Relaxed structures: In3GaTe4

In In3GaTe4, every Te atom was replaced by P, S or Se. Each began in the structure of In3GaTe4, and the atoms and the lattice relaxed within its symmetry.

In3GaP4 (I422), unstable to distortion according to a learned potential, relaxed in PBEsol (VASP):
{"group": "I422", "cell": {"a": 6.746, "c": 6.804}, "sites": [["Ga", "2b", 0, 0, 0.5], ["In", "2a", 0, 0, 0], ["In", "4c", 0, 0.5, 0], ["P", "8j", 0.2088, 0.2912, 0.25]]}

In3GaSe4 (I422), held on the lattice of In3GaTe4, relaxed in PBEsol (VASP):
{"group": "I422", "cell": {"a": 8.185, "c": 7.029}, "sites": [["Ga", "2b", 0, 0, 0.5], ["In", "2a", 0, 0, 0], ["In", "4c", 0, 0.5, 0], ["Se", "8j", 0.1711, 0.3289, 0.25]]}
